Relaxed structures: La2Pt4AlGe3

One point defect at a time was put into La2Pt4AlGe3: Pt-on-Ge antisite (4-fold site); La vacancy; Pt vacancy (site 3 of 3). The perfect cell has 30 atoms. Its lattice was held, and the atoms relaxed.

La2Pt4AlGe3 (P-4m2), relaxed in r2SCAN:
{"group": "P-4m2", "cell": {"a": 4.36, "c": 10.212}, "sites": [["Al", "1c", 0.5, 0.5, 0.5], ["Ge", "1d", 0, 0, 0.5], ["Ge", "2g", 0, 0.5, 0.129], ["La", "2g", 0, 0.5, 0.7493], ["Pt", "1a", 0, 0, 0], ["Pt", "1b", 0.5, 0.5, 0], ["Pt", "2g", 0, 0.5, 0.3731]]}

La2Pt4AlGe3 (P-4m2), relaxed in PBEsol:
{"group": "P-4m2", "cell": {"a": 4.322, "c": 10.178}, "sites": [["Al", "1c", 0.5, 0.5, 0.5], ["Ge", "1d", 0, 0, 0.5], ["Ge", "2g", 0, 0.5, 0.1304], ["La", "2g", 0, 0.5, 0.7495], ["Pt", "1a", 0, 0, 0], ["Pt", "1b", 0.5, 0.5, 0], ["Pt", "2g", 0, 0.5, 0.3726]]}

A neutral Pt-on-Ge antisite (4-fold site) in La2Pt4AlGe3 (P-4m2), 30-atom cell, relaxed in r2SCAN:
30
Lattice="4.36 4.36 0 -4.36 8.7199 0 0 0 10.212" pbc="T T T"
Ge -2.299 8.587 1.122
Ge -2.105 4.311 1.422
Ge 2.112 4.43 1.366
La -0.015 10.898 2.451
La 0.025 2.137 2.608
La -0.022 6.559 2.61
Pt -2.04 8.772 3.566
Pt 2.115 4.314 3.805
Pt 2.148 8.774 3.897
Ge -0.024 4.378 5.101
Al 2.234 6.484 5.102
Al -2.366 6.721 5.101
Pt -4.26 8.599 5.099
Ge -0.036 8.753 5.103
Al -2.091 10.827 5.101
Pt -0.056 6.565 6.305
Pt 0.053 2.233 6.386
Pt -0.048 10.753 6.649
La 2.221 4.333 7.597
La 2.159 8.738 7.594
La -2.18 8.732 7.748
Ge -0.071 2.242 8.827
Ge 0.047 6.462 8.78
Ge 0.131 11.017 9.089
Pt 0.086 4.267 10.204
Pt 4.147 4.575 10.208
Pt -1.963 6.324 10.21
Pt 2.063 6.657 10.205
Pt -0.015 8.731 10.209
Pt -2.156 10.87 10.207

A neutral Pt-on-Ge antisite (4-fold site) in La2Pt4AlGe3 (P-4m2), 30-atom cell, relaxed in PBEsol:
30
Lattice="4.3216 4.3216 0 -4.3216 8.6432 0 0 0 10.1776" pbc="T T T"
Ge -2.282 8.509 1.107
Ge -2.09 4.266 1.438
Ge 2.088 4.39 1.377
La -0.017 10.801 2.428
La 0.028 2.114 2.599
La -0.025 6.504 2.605
Pt -2.03 8.695 3.533
Pt 2.107 4.27 3.794
Pt 2.126 8.7 3.89
Ge -0.018 4.333 5.084
Al 2.214 6.427 5.085
Al -2.35 6.666 5.084
Pt -4.219 8.518 5.082
Ge -0.049 8.69 5.086
Al -2.065 10.725 5.083
Pt -0.061 6.511 6.277
Pt 0.06 2.202 6.361
Pt -0.047 10.665 6.649
La 2.206 4.292 7.572
La 2.137 8.664 7.565
La -2.161 8.657 7.736
Ge 0.053 6.408 8.729
Ge -0.07 2.229 8.779
Ge 0.133 10.923 9.072
Pt 0.075 4.239 10.169
Pt 4.107 4.54 10.174
Pt -1.938 6.26 10.176
Pt 2.055 6.588 10.17
Pt 0.002 8.636 10.174
Pt -2.156 10.793 10.173

A neutral La vacancy in La2Pt4AlGe3 (P-4m2), 30-atom cell, relaxed in r2SCAN:
29
Lattice="4.36 4.36 0 -4.36 8.7199 0 0 0 10.212" pbc="T T T"
Pt 0.06 4.327 0.003
Pt 4.3 4.393 0.003
Pt 2.132 6.575 0.029
Pt 0 8.72 0.006
Pt -2.132 10.864 0.029
Ge -2.129 4.374 1.322
Ge 2.18 4.36 1.339
Ge -2.231 8.706 1.322
La 0.01 6.544 2.578
La -0.01 10.896 2.578
Pt -2.182 4.382 3.812
Pt 2.18 4.36 3.811
Pt -2.178 8.698 3.812
Ge 0.002 0.038 5.073
Al 2.08 2.174 5.051
Ge -0.002 4.322 5.073
Al -2.18 6.54 5.122
Al 2.28 6.546 5.051
Ge 0 8.72 5.112
Pt 0.031 6.528 6.384
Pt -0.031 10.912 6.384
Pt 0 2.18 6.47
La 2.18 4.36 7.615
La -2.17 8.722 7.637
La 2.17 8.718 7.637
Ge 0 2.18 8.948
Ge -0.017 6.517 8.901
Ge 0.017 10.923 8.901
Pt -2.18 6.54 10.199

A neutral La vacancy in La2Pt4AlGe3 (P-4m2), 30-atom cell, relaxed in PBEsol:
29
Lattice="4.3216 4.3216 0 -4.3216 8.6432 0 0 0 10.1776" pbc="T T T"
Pt 2.138 6.487 0.017
Pt 0 8.643 0.012
Pt -2.138 10.799 0.017
Ge -2.127 4.315 1.332
Ge 2.161 4.322 1.339
Ge -2.194 8.65 1.332
La 0.002 6.486 2.566
La -0.002 10.8 2.566
Pt -2.163 4.343 3.795
Pt 2.161 4.322 3.787
Pt -2.159 8.622 3.795
Al 2.076 2.157 5.04
Al 2.245 6.486 5.04
Ge -0.001 0.034 5.061
Ge 0.001 4.288 5.061
Al -2.161 6.482 5.109
Ge 0 8.643 5.097
Pt 0.032 6.47 6.37
Pt -0.032 10.817 6.37
Pt 0 2.161 6.453
La 2.161 4.322 7.594
La -2.157 8.641 7.613
La 2.157 8.646 7.613
Ge 0 2.161 8.907
Ge -0.008 6.483 8.853
Ge 0.008 10.803 8.853
Pt 0.025 4.327 10.176
Pt 4.297 4.316 10.176
Pt -2.161 6.482 10.173

A neutral Pt vacancy (site 3 of 3) in La2Pt4AlGe3 (P-4m2), 30-atom cell, relaxed in r2SCAN:
29
Lattice="4.36 4.36 0 -4.36 8.7199 0 0 0 10.212" pbc="T T T"
Pt -2.18 6.54 0.002
Pt 0 8.72 0
Ge 2.18 4.36 1.338
Ge 2.148 8.68 1.327
Ge -2.148 8.76 1.327
La 0 2.18 2.49
La -0.032 6.541 2.569
La 0.032 10.899 2.569
Pt -2.155 4.348 3.825
Pt 2.18 4.36 3.83
Pt -2.205 8.731 3.825
Al 2.125 2.18 5.093
Al -2.18 6.54 5.129
Al 2.235 6.54 5.093
Ge 0 8.72 5.101
Ge -0.001 0.107 5.158
Ge 0.001 4.253 5.158
Pt 0.067 6.513 6.377
Pt -0.067 10.927 6.377
La -2.169 4.382 7.647
La -2.191 8.698 7.647
La 2.18 4.36 7.666
Ge 0 2.18 8.879
Ge 0.037 6.582 8.88
Ge -0.037 10.858 8.88
Pt 2.124 2.253 10.199
Pt -0.065 4.429 10.203
Pt 2.236 6.467 10.199
Pt -4.295 8.651 10.203

A neutral Pt vacancy (site 3 of 3) in La2Pt4AlGe3 (P-4m2), 30-atom cell, relaxed in PBEsol:
29
Lattice="4.3216 4.3216 0 -4.3216 8.6432 0 0 0 10.1776" pbc="T T T"
Pt -2.161 6.482 0
Pt 0 8.643 0.009
Ge 2.138 8.602 1.328
Ge -2.138 8.685 1.328
Ge 2.161 4.322 1.352
La 0 2.161 2.493
La -0.015 6.473 2.554
La 0.015 10.814 2.554
Pt -2.14 4.312 3.803
Pt 2.161 4.322 3.837
Pt -2.182 8.653 3.803
Al 2.051 2.149 5.12
Al -2.161 6.482 5.109
Al 2.271 6.494 5.12
Ge 0 8.643 5.087
Ge 0.008 0.132 5.167
Ge -0.008 4.189 5.167
Pt 0.072 6.447 6.356
Pt -0.072 10.84 6.356
La 2.161 4.322 7.643
La -2.168 4.363 7.633
La -2.153 8.602 7.633
Ge 0 2.161 8.694
Ge 0.054 6.511 8.851
Ge -0.054 10.776 8.851
Pt 2.056 2.234 10.148
Pt 2.265 6.41 10.148
Pt -0.048 4.349 10.157
Pt -4.274 8.616 10.157
